Relaxed structures: RuAl

In RuAl, every Al atom was replaced by Ti, Ge or Ta. Each began in the structure of RuAl, and the atoms and the lattice relaxed within its symmetry.

RuGe (Pm-3m), relaxed in r2SCAN+rVV10 (VASP):
{"group": "Pm-3m", "cell": {"a": 3.008}, "sites": [["Ge", "1a", 0, 0, 0], ["Ru", "1b", 0.5, 0.5, 0.5]]}

RuGe (Pm-3m), relaxed in PBEsol (CP2K):
{"group": "Pm-3m", "cell": {"a": 3.022}, "sites": [["Ge", "1a", 0, 0, 0], ["Ru", "1b", 0.5, 0.5, 0.5]]}

RuTa (Pm-3m), unstable to distortion according to a learned potential, relaxed in r2SCAN+rVV10 (VASP):
{"group": "Pm-3m", "cell": {"a": 3.154}, "sites": [["Ru", "1b", 0.5, 0.5, 0.5], ["Ta", "1a", 0, 0, 0]]}

RuTi (Pm-3m), held on the lattice of RuAl, relaxed in PBE (VASP):
{"group": "Pm-3m", "cell": {"a": 3.003}, "sites": [["Ru", "1b", 0.5, 0.5, 0.5], ["Ti", "1a", 0, 0, 0]]}

RuTi (Pm-3m), held on the lattice of RuAl, relaxed in r2SCAN+rVV10 (VASP):
{"group": "Pm-3m", "cell": {"a": 2.98}, "sites": [["Ru", "1b", 0.5, 0.5, 0.5], ["Ti", "1a", 0, 0, 0]]}
